Monoclinic Ba4AsSe2F from first principles

Ba4AsSe2F was derived from Ba4AsSe2Cl (P2/m) by replacing Cl by F.

Structure relaxed by HSE06 in our DFT code. Relaxed separately: r2SCAN (our DFT code) and the machine-learned potential PET-MAD-S 1.6+D3(BJ).

Computing times, on virtual CPUs of a shared AMD EPYC server
Method | k-points | One run
HSE06 (our DFT code) | 3×5×3 | 49 s on 2 CPUs
r2SCAN (our DFT code) | 3×5×3 | 48 s on 1 CPU
GLLB-SC (GPAW) | 3×5×3 | not given
DSH (our DFT code) | 2×3×2 | 80 s on 1 CPU
PET-MAD-S 1.6+D3(BJ) | n/a | under 1 s on 1 CPU
One run is the wall time to compute the 8-atom cell from scratch, at fixed geometry with those k-points, plus any analysis of its bands, orbitals and charges, which differs between methods. One run of DSH (our DFT code) leaves out the run for its permittivity.

A machine-learned potential finds that this structure, once disturbed, distorts and gains at least 16 meV per atom.

Band gap (eV): HSE06 gives 1.36, r2SCAN gives 0.97
Formation energy (eV/atom): HSE06 gives −2.193, r2SCAN gives −2.286, PET-MAD-S 1.6+D3(BJ) gives −2.335
Volume per atom (Å³): HSE06 gives 34.60, r2SCAN gives 34.55, PET-MAD-S 1.6+D3(BJ) gives 33.95
Bulk modulus (GPa): PET-MAD-S 1.6+D3(BJ) gives 35

In HSE06 the gap is direct. GLLB-SC in the program GPAW disagrees on the band gap, giving 2.14 eV. The hybrid DSH in our DFT code disagrees on the band gap, giving 1.84 eV.

At 0 K, HSE06 finds it unstable, with imaginary vibration at the zone centre (down to 80i cm⁻¹).

The crystal is monoclinic (P2/m). Its primitive cell in JSON:
{"lattice_angstrom": [[7.8482, 0.0, 0.0018], [0.0, 4.6629, 0.0], [-2.5456, 0.0, 7.5623]], "species": ["F", "As", "Se", "Se", "Ba", "Ba", "Ba", "Ba"], "fractional": [[0.5, 0.5, 0.0], [0.0, 0.0, 0.0], [0.0, 0.5, 0.5], [0.5, 0.0, 0.5], [0.2426, 0.0, 0.7492], [0.7574, 0.0, 0.2508], [0.2528, 0.5, 0.2355], [0.7472, 0.5, 0.7645]]}